Relaxed structures: Cs3HSe2O8

In Cs3HSe2O8, a fraction x of the Cs atoms was replaced by K. Every composition used one cell of 14 atoms with 3 of these sites, and the atoms and the lattice relaxed.

Cs3HSe2O8 (C2/m), relaxed in HSE06 (our DFT code):
{"group": "C2/m", "cell": {"a": 11.427, "b": 6.353, "c": 8.838, "beta": 115.97}, "sites": [["Cs", "2a", 0, 0, 0], ["Cs", "4i", 0.1937, 0, 0.6249], ["H", "2b", 0, 0.5, 0], ["O", "4i", 0.0974, 0.5, 0.9791], ["O", "4i", 0.2022, 0.5, 0.7624], ["O", "8j", 0.0209, 0.2876, 0.3079], ["Se", "4i", 0.0639, 0.5, 0.7723]]}

Cs3HSe2O8 (C2/m), relaxed in PBEsol (our DFT code):
{"group": "C2/m", "cell": {"a": 10.97, "b": 6.292, "c": 8.528, "beta": 113.33}, "sites": [["Cs", "2a", 0, 0, 0], ["Cs", "4i", 0.1967, 0, 0.6137], ["H", "2b", 0, 0.5, 0], ["O", "4i", 0.1044, 0.5, 0.9807], ["O", "4i", 0.2107, 0.5, 0.7433], ["O", "8j", 0.0189, 0.2829, 0.3117], ["Se", "4i", 0.0687, 0.5, 0.7653]]}

Cs3HSe2O8 (C2/m), relaxed in r2SCAN (our DFT code):
{"group": "C2/m", "cell": {"a": 10.931, "b": 6.384, "c": 8.455, "beta": 112.05}, "sites": [["Cs", "2a", 0, 0, 0], ["Cs", "4i", 0.1973, 0, 0.6089], ["H", "2b", 0, 0.5, 0], ["O", "4i", 0.1039, 0.5, 0.9786], ["O", "4i", 0.2108, 0.5, 0.7391], ["O", "8j", 0.0164, 0.2875, 0.3111], ["Se", "4i", 0.07, 0.5, 0.7642]]}

Cs3HSe2O8 (C2/m), relaxed in OFR2 (VASP):
{"group": "C2/m", "cell": {"a": 10.8, "b": 6.305, "c": 8.378, "beta": 111.98}, "sites": [["Cs", "2a", 0, 0, 0], ["Cs", "4i", 0.1985, 0, 0.6097], ["H", "2b", 0, 0.5, 0], ["O", "4i", 0.1078, 0.5, 0.9827], ["O", "4i", 0.215, 0.5, 0.7344], ["O", "8j", 0.0179, 0.2815, 0.3129], ["Se", "4i", 0.0712, 0.5, 0.7625]]}

Cs3HSe2O8 (C2/m), relaxed in vdW-DF-cx (SIESTA):
{"group": "C2/m", "cell": {"a": 10.676, "b": 6.279, "c": 8.355, "beta": 111.08}, "sites": [["Cs", "2a", 0, 0, 0], ["Cs", "4i", 0.2014, 0, 0.6149], ["H", "2b", 0, 0.5, 0], ["O", "4i", 0.1119, 0.5, 0.9868], ["O", "4i", 0.2204, 0.5, 0.7264], ["O", "8j", 0.0187, 0.2758, 0.3136], ["Se", "4i", 0.0732, 0.5, 0.7602]]}

Cs2KHSe2O8 (C2/m), relaxed in PBEsol (our DFT code):
{"group": "C2/m", "cell": {"a": 10.857, "b": 6.075, "c": 8.52, "beta": 115.06}, "sites": [["Cs", "4i", 0.1982, 0, 0.613], ["H", "2b", 0, 0.5, 0], ["K", "2a", 0, 0, 0], ["O", "4i", 0.1115, 0.5, 0.9979], ["O", "4i", 0.2256, 0.5, 0.7687], ["O", "8j", 0.0098, 0.2748, 0.2984], ["Se", "4i", 0.0795, 0.5, 0.7829]]}

Cs2KHSe2O8 (C2/m), relaxed in r2SCAN (our DFT code):
{"group": "C2/m", "cell": {"a": 10.862, "b": 6.114, "c": 8.47, "beta": 114.35}, "sites": [["Cs", "4i", 0.1991, 0, 0.609], ["H", "2b", 0, 0.5, 0], ["K", "2a", 0, 0, 0], ["O", "4i", 0.111, 0.5, 0.998], ["O", "4i", 0.2263, 0.5, 0.7693], ["O", "8j", 0.0067, 0.2777, 0.2964], ["Se", "4i", 0.0813, 0.5, 0.7843]]}

Cs2KHSe2O8 (C2/m), relaxed in OFR2 (VASP):
{"group": "C2/m", "cell": {"a": 10.72, "b": 6.052, "c": 8.374, "beta": 113.9}, "sites": [["Cs", "4i", 0.2003, 0, 0.6079], ["H", "2b", 0, 0.5, 0], ["K", "2a", 0, 0, 0], ["O", "4i", 0.1146, 0.5, 0.0013], ["O", "4i", 0.2299, 0.5, 0.7617], ["O", "8j", 0.0082, 0.2719, 0.2983], ["Se", "4i", 0.0823, 0.5, 0.7816]]}

Cs2KHSe2O8 (C2/m), relaxed in vdW-DF-cx (SIESTA):
{"group": "C2/m", "cell": {"a": 10.638, "b": 6.041, "c": 8.373, "beta": 112.93}, "sites": [["Cs", "4i", 0.2031, 0, 0.6097], ["H", "2b", 0, 0.5, 0], ["K", "2a", 0, 0, 0], ["O", "4i", 0.1174, 0.5, 0.0042], ["O", "4i", 0.234, 0.5, 0.7532], ["O", "8j", 0.009, 0.266, 0.2991], ["Se", "4i", 0.0837, 0.5, 0.7789]]}

CsK2HSe2O8 (Cm), relaxed in PBEsol (our DFT code):
{"group": "Cm", "cell": {"a": 10.774, "b": 5.936, "c": 8.348, "beta": 115.65}, "sites": [["Cs", "2a", 0.2991, 0.5, 0.3918], ["H", "2a", 0.4879, 0, 0.9963], ["K", "2a", 0.0015, 0, 0.9954], ["K", "2a", 0.187, 0, 0.6295], ["O", "2a", 0.1153, 0.5, 0.9976], ["O", "2a", 0.2282, 0.5, 0.7595], ["O", "2a", 0.2754, 0, 0.2335], ["O", "2a", 0.3856, 0, 0.9979], ["O", "4b", 0.0138, 0.2692, 0.3025], ["O", "4b", 0.4929, 0.2311, 0.6951], ["Se", "2a", 0.083, 0.5, 0.7802], ["Se", "2a", 0.4234, 0, 0.2231]]}

CsK2HSe2O8 (Cm), relaxed in r2SCAN (our DFT code):
{"group": "Cm", "cell": {"a": 10.726, "b": 5.959, "c": 8.267, "beta": 114.77}, "sites": [["Cs", "2a", 0.2988, 0.5, 0.3983], ["H", "2a", 0.4776, 0, 0.9938], ["K", "2a", 0.0033, 0, 0.9928], ["K", "2a", 0.1887, 0, 0.6217], ["O", "2a", 0.118, 0.5, 0.9984], ["O", "2a", 0.2307, 0.5, 0.7567], ["O", "2a", 0.2753, 0, 0.239], ["O", "2a", 0.3813, 0, 0.9975], ["O", "4b", 0.0112, 0.2713, 0.3001], ["O", "4b", 0.4976, 0.2282, 0.6969], ["Se", "2a", 0.0872, 0.5, 0.7826], ["Se", "2a", 0.4217, 0, 0.2252]]}

CsK2HSe2O8 (Cm), relaxed in OFR2 (VASP):
{"group": "Cm", "cell": {"a": 10.545, "b": 5.912, "c": 8.201, "beta": 114.23}, "sites": [["Cs", "2a", 0.2977, 0.5, 0.3957], ["H", "2a", 0.4904, 0, 0.9968], ["K", "2a", 0.0011, 0, 0.997], ["K", "2a", 0.1933, 0, 0.62], ["O", "2a", 0.118, 0.5, 0.0003], ["O", "2a", 0.2317, 0.5, 0.7501], ["O", "2a", 0.2708, 0, 0.2446], ["O", "2a", 0.3824, 0, 0.9966], ["O", "4b", 0.013, 0.266, 0.3032], ["O", "4b", 0.4918, 0.2336, 0.6948], ["Se", "2a", 0.0841, 0.5, 0.7773], ["Se", "2a", 0.4208, 0, 0.2257]]}

CsK2HSe2O8 (Cm), relaxed in vdW-DF-cx (SIESTA):
{"group": "Cm", "cell": {"a": 10.461, "b": 5.932, "c": 8.223, "beta": 113.09}, "sites": [["Cs", "2a", 0.2031, 0, 0.607], ["H", "2a", 0.0172, 0.5, 0.0055], ["K", "2a", 0.3003, 0.5, 0.3778], ["K", "2a", 0.4961, 0.5, 0.0053], ["O", "2a", 0.1243, 0.5, 0.0059], ["O", "2a", 0.2316, 0.5, 0.7418], ["O", "2a", 0.2632, 0, 0.2561], ["O", "2a", 0.3816, 0, 0.9979], ["O", "4b", 0.0085, 0.2619, 0.3066], ["O", "4b", 0.4856, 0.2387, 0.6978], ["Se", "2a", 0.0802, 0.5, 0.7699], ["Se", "2a", 0.4141, 0, 0.2241]]}

K3HSe2O8 (C2/m), relaxed in PBEsol (our DFT code):
{"group": "C2/m", "cell": {"a": 10.365, "b": 5.792, "c": 8.168, "beta": 116.8}, "sites": [["H", "2b", 0, 0.5, 0], ["K", "2a", 0, 0, 0], ["K", "4i", 0.1951, 0, 0.6172], ["O", "4i", 0.1163, 0.5, 0.9965], ["O", "4i", 0.2209, 0.5, 0.7452], ["O", "8j", 0.0255, 0.2641, 0.3154], ["Se", "4i", 0.0713, 0.5, 0.7666]]}

K3HSe2O8 (C2/m), relaxed in r2SCAN (our DFT code):
{"group": "C2/m", "cell": {"a": 10.203, "b": 5.813, "c": 8.04, "beta": 115.13}, "sites": [["H", "2b", 0, 0.5, 0], ["K", "2a", 0, 0, 0], ["K", "4i", 0.1968, 0, 0.6096], ["O", "4i", 0.1174, 0.5, 0.995], ["O", "4i", 0.2237, 0.5, 0.7384], ["O", "8j", 0.0218, 0.2666, 0.3144], ["Se", "4i", 0.0743, 0.5, 0.7653]]}

K3HSe2O8 (C2/m), relaxed in OFR2 (VASP):
{"group": "C2/m", "cell": {"a": 10.121, "b": 5.775, "c": 7.978, "beta": 114.75}, "sites": [["H", "2b", 0, 0.5, 0], ["K", "2a", 0, 0, 0], ["K", "4i", 0.1986, 0, 0.611], ["O", "4i", 0.1207, 0.5, 0.9986], ["O", "4i", 0.2272, 0.5, 0.7327], ["O", "8j", 0.0226, 0.2613, 0.3153], ["Se", "4i", 0.0755, 0.5, 0.7635]]}

K3HSe2O8 (C2/m), relaxed in vdW-DF-cx (SIESTA):
{"group": "C2/m", "cell": {"a": 10.097, "b": 5.783, "c": 8.054, "beta": 113.93}, "sites": [["H", "2b", 0, 0.5, 0], ["K", "2a", 0, 0, 0], ["K", "4i", 0.1999, 0, 0.6154], ["O", "4i", 0.1227, 0.5, 0.0006], ["O", "4i", 0.2297, 0.5, 0.7263], ["O", "8j", 0.0239, 0.2562, 0.3144], ["Se", "4i", 0.076, 0.5, 0.7619]]}
